Relaxed structures: ZrTi3Mo4Si8

In ZrTi3Mo4Si8, one Mo atom in 8 (next to 6 Si and 6 Ti) was replaced by Fe, Nb or Pb. All runs used one cell of 32 atoms, in which the atoms and the lattice relaxed.

Fe substituting for Mo (next to 6 Si and 6 Ti) in ZrTi3Mo4Si8 (C2), 1 in 8, relaxed in PBEsol:
32
Lattice="-5.9232 0 -0.0151 0.0157 -5.1361 7.7641 0.0157 5.1361 7.7641" pbc="T T T"
Si -1.624 -0.686 1.872
Si -4.295 -0.59 1.913
Mo 0.006 0.176 3.692
Mo -4.464 -2.396 3.757
Zr -1.524 -2.391 4.037
Mo -2.969 0.158 3.958
Si -4.532 -0.766 5.73
Si -5.688 -3.187 5.848
Si -1.353 -0.417 5.803
Si -5.836 1.79 5.783
Si -2.984 1.858 5.822
Si -3.149 -3.494 5.905
Ti -1.502 -2.379 7.571
Ti -1.458 2.733 7.706
Fe -2.946 -5.039 7.757
Ti 0.016 -4.98 7.764
Ti -2.946 0.137 7.757
Mo 0.016 0.177 7.764
Ti -4.434 2.733 7.807
Ti -4.39 -2.379 7.942
Si -2.743 -3.494 9.608
Si -0.203 -3.187 9.665
Si -4.539 -0.417 9.711
Si -0.056 1.79 9.73
Si -2.908 1.858 9.691
Si -1.36 -0.766 9.783
Zr -4.368 -2.391 11.477
Mo -2.923 0.158 11.555
Mo -1.428 -2.396 11.756
Mo -5.898 0.176 11.821
Si -4.268 -0.686 13.641
Si -1.596 -0.59 13.6

Nb substituting for Mo (next to 6 Si and 6 Ti) in ZrTi3Mo4Si8 (C2), 1 in 8, relaxed in PBEsol:
32
Lattice="-5.9059 0 -0.0026 -0.0005 -5.1458 7.9276 -0.0005 5.1458 7.9276" pbc="T T T"
Si -1.497 -0.613 2.014
Si -4.406 -0.73 2.066
Mo -5.898 0.167 3.897
Mo -4.432 -2.403 3.966
Zr -1.475 -2.411 3.984
Mo -2.966 0.169 4.021
Si -3.086 -3.291 5.935
Si -4.483 -0.699 5.88
Si -1.42 -0.568 5.932
Si -0.087 1.803 5.948
Si -2.838 1.876 5.934
Si -5.775 -3.3 5.952
Ti -1.468 -2.381 7.819
Ti -4.432 2.738 7.839
Nb -2.953 -4.988 7.926
Ti 0 -4.999 7.928
Ti -2.953 0.166 7.926
Mo 0 0.164 7.928
Ti -4.439 -2.381 8.034
Ti -1.475 2.738 8.013
Si -2.82 -3.291 9.917
Si -0.132 -3.3 9.901
Si -4.487 -0.568 9.92
Si -5.82 1.803 9.905
Si -3.069 1.876 9.919
Si -1.424 -0.699 9.972
Mo -2.941 0.169 11.831
Zr -4.432 -2.411 11.869
Mo -1.475 -2.403 11.886
Mo -0.008 0.167 11.955
Si -1.501 -0.73 13.786
Si -4.41 -0.613 13.839
